Relaxed structures: YBiO2F2

In YBiO2F2, every Bi atom was replaced by P, As or Sb. Each began in the structure of YBiO2F2, and the atoms and the lattice relaxed within its symmetry.

YBiO2F2 (P-4m2), relaxed in r2SCAN (VASP):
{"group": "P-4m2", "cell": {"a": 3.887, "c": 5.582}, "sites": [["Bi", "1c", 0.5, 0.5, 0.5], ["F", "2g", 0, 0.5, 0.7833], ["O", "2g", 0, 0.5, 0.2551], ["Y", "1a", 0, 0, 0]]}

YBiO2F2 (P-4m2), relaxed in PBEsol (VASP):
{"group": "P-4m2", "cell": {"a": 3.868, "c": 5.559}, "sites": [["Bi", "1c", 0.5, 0.5, 0.5], ["F", "2g", 0, 0.5, 0.7837], ["O", "2g", 0, 0.5, 0.2541], ["Y", "1a", 0, 0, 0]]}

YBiO2F2 (P-4m2), relaxed in LDA (GPAW):
{"group": "P-4m2", "cell": {"a": 3.814, "c": 5.487}, "sites": [["Bi", "1c", 0.5, 0.5, 0.5], ["F", "2g", 0, 0.5, 0.7829], ["O", "2g", 0, 0.5, 0.2528], ["Y", "1a", 0, 0, 0]]}

YBiO2F2 (P-4m2), relaxed in TM (VASP):
{"group": "P-4m2", "cell": {"a": 3.885, "c": 5.578}, "sites": [["Bi", "1c", 0.5, 0.5, 0.5], ["F", "2g", 0, 0.5, 0.7801], ["O", "2g", 0, 0.5, 0.2524], ["Y", "1a", 0, 0, 0]]}

YBiO2F2 (P-4m2), relaxed in optB88-vdW (SIESTA):
{"group": "P-4m2", "cell": {"a": 3.925, "c": 5.644}, "sites": [["Bi", "1c", 0.5, 0.5, 0.5], ["F", "2g", 0, 0.5, 0.7829], ["O", "2g", 0, 0.5, 0.2504], ["Y", "1a", 0, 0, 0]]}

YPO2F2 (P-4m2), unstable to distortion according to a learned potential, relaxed in PBEsol (VASP):
{"group": "P-4m2", "cell": {"a": 3.702, "c": 5.34}, "sites": [["F", "2g", 0, 0.5, 0.8149], ["O", "2g", 0, 0.5, 0.3312], ["P", "1c", 0.5, 0.5, 0.5], ["Y", "1a", 0, 0, 0]]}

YPO2F2 (P-4m2), unstable to distortion according to a learned potential, relaxed in LDA (GPAW):
{"group": "P-4m2", "cell": {"a": 3.651, "c": 5.232}, "sites": [["F", "2g", 0, 0.5, 0.8068], ["O", "2g", 0, 0.5, 0.3223], ["P", "1c", 0.5, 0.5, 0.5], ["Y", "1a", 0, 0, 0]]}

YPO2F2 (P-4m2), unstable to distortion according to a learned potential, relaxed in optB88-vdW (SIESTA):
{"group": "P-4m2", "cell": {"a": 3.761, "c": 5.405}, "sites": [["F", "2g", 0, 0.5, 0.8133], ["O", "2g", 0, 0.5, 0.3224], ["P", "1c", 0.5, 0.5, 0.5], ["Y", "1a", 0, 0, 0]]}

YAsO2F2 (P-4m2), unstable to distortion according to a learned potential, relaxed in PBEsol (VASP):
{"group": "P-4m2", "cell": {"a": 3.737, "c": 5.342}, "sites": [["As", "1c", 0.5, 0.5, 0.5], ["F", "2g", 0, 0.5, 0.7929], ["O", "2g", 0, 0.5, 0.2939], ["Y", "1a", 0, 0, 0]]}

YAsO2F2 (P-4m2), unstable to distortion according to a learned potential, relaxed in LDA (GPAW):
{"group": "P-4m2", "cell": {"a": 3.686, "c": 5.256}, "sites": [["As", "1c", 0.5, 0.5, 0.5], ["F", "2g", 0, 0.5, 0.788], ["O", "2g", 0, 0.5, 0.2895], ["Y", "1a", 0, 0, 0]]}

YAsO2F2 (P-4m2), unstable to distortion according to a learned potential, relaxed in optB88-vdW (SIESTA):
{"group": "P-4m2", "cell": {"a": 3.798, "c": 5.439}, "sites": [["As", "1c", 0.5, 0.5, 0.5], ["F", "2g", 0, 0.5, 0.7959], ["O", "2g", 0, 0.5, 0.2902], ["Y", "1a", 0, 0, 0]]}

YSbO2F2 (P-4m2), unstable to distortion according to a learned potential, relaxed in PBEsol (VASP):
{"group": "P-4m2", "cell": {"a": 3.829, "c": 5.478}, "sites": [["F", "2g", 0, 0.5, 0.7847], ["O", "2g", 0, 0.5, 0.2654], ["Sb", "1c", 0.5, 0.5, 0.5], ["Y", "1a", 0, 0, 0]]}

YSbO2F2 (P-4m2), unstable to distortion according to a learned potential, relaxed in LDA (GPAW):
{"group": "P-4m2", "cell": {"a": 3.778, "c": 5.411}, "sites": [["F", "2g", 0, 0.5, 0.7839], ["O", "2g", 0, 0.5, 0.2636], ["Sb", "1c", 0.5, 0.5, 0.5], ["Y", "1a", 0, 0, 0]]}

YSbO2F2 (P-4m2), unstable to distortion according to a learned potential, relaxed in TM (VASP):
{"group": "P-4m2", "cell": {"a": 3.842, "c": 5.487}, "sites": [["F", "2g", 0, 0.5, 0.7812], ["O", "2g", 0, 0.5, 0.2652], ["Sb", "1c", 0.5, 0.5, 0.5], ["Y", "1a", 0, 0, 0]]}

YSbO2F2 (P-4m2), unstable to distortion according to a learned potential, relaxed in optB88-vdW (SIESTA):
{"group": "P-4m2", "cell": {"a": 3.892, "c": 5.577}, "sites": [["F", "2g", 0, 0.5, 0.7857], ["O", "2g", 0, 0.5, 0.2608], ["Sb", "1c", 0.5, 0.5, 0.5], ["Y", "1a", 0, 0, 0]]}
